Relaxed structures: Sb2S2Te

Hydrostatic pressure was applied to Sb2S2Te. The atoms and the lattice relaxed at each pressure.

Sb2S2Te (I4/mmm), at 2 GPa, relaxed in PBEsol (VASP):
{"group": "I4/mmm", "cell": {"a": 4.42, "c": 12.19}, "sites": [["S", "4d", 0, 0.5, 0.25], ["Sb", "4e", 0, 0, 0.3668], ["Te", "2a", 0, 0, 0]]}

Sb2S2Te (I4/mmm), at 4 GPa, relaxed in PBEsol (VASP):
{"group": "I4/mmm", "cell": {"a": 4.383, "c": 12.062}, "sites": [["S", "4d", 0, 0.5, 0.25], ["Sb", "4e", 0, 0, 0.368], ["Te", "2a", 0, 0, 0]]}

Sb2S2Te (I4/mmm), at 8 GPa, relaxed in PBEsol (VASP):
{"group": "I4/mmm", "cell": {"a": 4.319, "c": 11.864}, "sites": [["S", "4d", 0, 0.5, 0.25], ["Sb", "4e", 0, 0, 0.3697], ["Te", "2a", 0, 0, 0]]}
